Y2Co3RuP4 (C222)

Y2Co3RuP4 was derived from YCo2P2 (I4/mmm) by replacing 25% of the Co by Ru in an ordered pattern.

The geometry is from r2SCAN (500 eV cutoff) under symmetry constraints. Values from the hybrid HSE06 and PBEsol follow a separate relaxation.

Computing times, on virtual CPUs of a shared AMD EPYC server
Method | k-points | One run
r2SCAN | 7×6×7 | 3.6 min on 1 CPU
PBEsol | 7×6×7 | 2 min on 1 CPU
HSE06 | 7×6×7 | 2.6 min on 12 CPUs
PBEsol+DMFT (w2dynamics) | 6×8×8 | not given
One run is the wall time to compute the 10-atom cell from scratch, at fixed geometry with those k-points, plus any analysis of its bands, orbitals and charges, which differs between methods. DMFT's k-points and times are for primitive cells, which can have fewer atoms, and one run covers its bands and all the iterations of its loop.

r2SCAN tends to overstate a metal's moments. The formation energy's elemental references include orthorhombic P. HSE06 tends to make a metal's bands too wide and its moments too large, so a GGA is often nearer to measurement. The density of states is a broadened average over interpolated bands, and can be 20% or more from the value at the Fermi level itself. The spins were started parallel, and another order may lie lower.

{"space_group": "C222 (No. 21)", "abc_angstrom": [5.471, 9.487, 5.469], "angles": [90, 90, 90], "sites": [["P", "8l", 0.2566, 0.1231, 0.2424], ["Ru", "2d", 0, 0, 0.5], ["Co", "2b", 0, 0.5, 0], ["Co", "2c", 0, 0.5, 0.5], ["Co", "2a", 0, 0, 0], ["Y", "4k", 0.25, 0.75, 0.2483]]}

At 0 K, r2SCAN finds no imaginary vibration at the zone centre. Its r2SCAN energy of mixing from YCo2P2 and YRu2P2 in the I4/mmm structure is +33 meV/atom.

Property | Method and value
Formation energy (eV/atom) | r2SCAN gives −1.042, HSE06 gives −1.050, PBEsol gives −1.114
Spin moment per atom (μB) | r2SCAN gives 0.21, HSE06 gives 0.25, PBEsol gives 0.12
Volume per atom (Å³) | r2SCAN gives 14.19, HSE06 gives 14.11, PBEsol gives 13.80
Bulk modulus (GPa) | PBEsol gives 171
Density of states within 0.4 eV of E_F (states/eV per atom) | r2SCAN gives 0.41, HSE06 gives 0.25, PBEsol gives 0.56
Shear modulus (GPa) | PBEsol gives 107

It has no band gap in r2SCAN. It has none in HSE06 either. Dynamical mean-field theory (PBEsol+DMFT in w2dynamics; U = 7.3 eV and J = 0.88 eV on Co d; U = 4.7 eV and J = 0.62 eV on Ru d; a static U of 2 eV on P p) describes the paramagnet at 600 K. Such results depend on U and J, and some true Mott insulators stay metals. The paramagnet is a Fermi liquid. It has a mass enhancement of 1.5 and no large unscreened d moment.